Relaxed structures: In2PSb

One point defect at a time was put into In2PSb: P vacancy; In-on-Sb antisite. The perfect cell has 32 atoms. Its lattice was held, and the atoms relaxed.

A neutral P vacancy in In2PSb (P-4m2), 32-atom cell, relaxed in PBEsol (VASP):
{"group": "I222", "cell": {"a": 12.385, "b": 12.385, "c": 12.43}, "sites": [["In", "8k", 0.1168, 0.1324, 0.1219], ["In", "8k", 0.1228, 0.133, 0.6094], ["In", "8k", 0.1231, 0.3768, 0.8818], ["In", "8k", 0.1384, 0.404, 0.419], ["P", "2a", 0, 0, 0], ["P", "2c", 0, 0, 0.5], ["P", "2d", 0, 0.5, 0], ["P", "8k", 0.2411, 0.2496, 0.0009], ["Sb", "8k", 0.009, 0.2721, 0.2709], ["Sb", "8k", 0.2424, 0.0021, 0.7485]]}

A neutral In-on-Sb antisite in In2PSb (P-4m2), 32-atom cell, relaxed in PBEsol (VASP):
{"group": "I-42m", "cell": {"a": 12.385, "c": 12.43}, "sites": [["In", "2b", 0, 0, 0.5], ["In", "8i", 0.1174, 0.1174, 0.3507], ["In", "8i", 0.1292, 0.1292, 0.8676], ["In", "16j", 0.1224, 0.3725, 0.6368], ["P", "16j", 0.0008, 0.2517, 0.7563], ["Sb", "2a", 0, 0, 0], ["Sb", "4c", 0, 0.5, 0], ["Sb", "8i", 0.2407, 0.2407, 0.499]]}
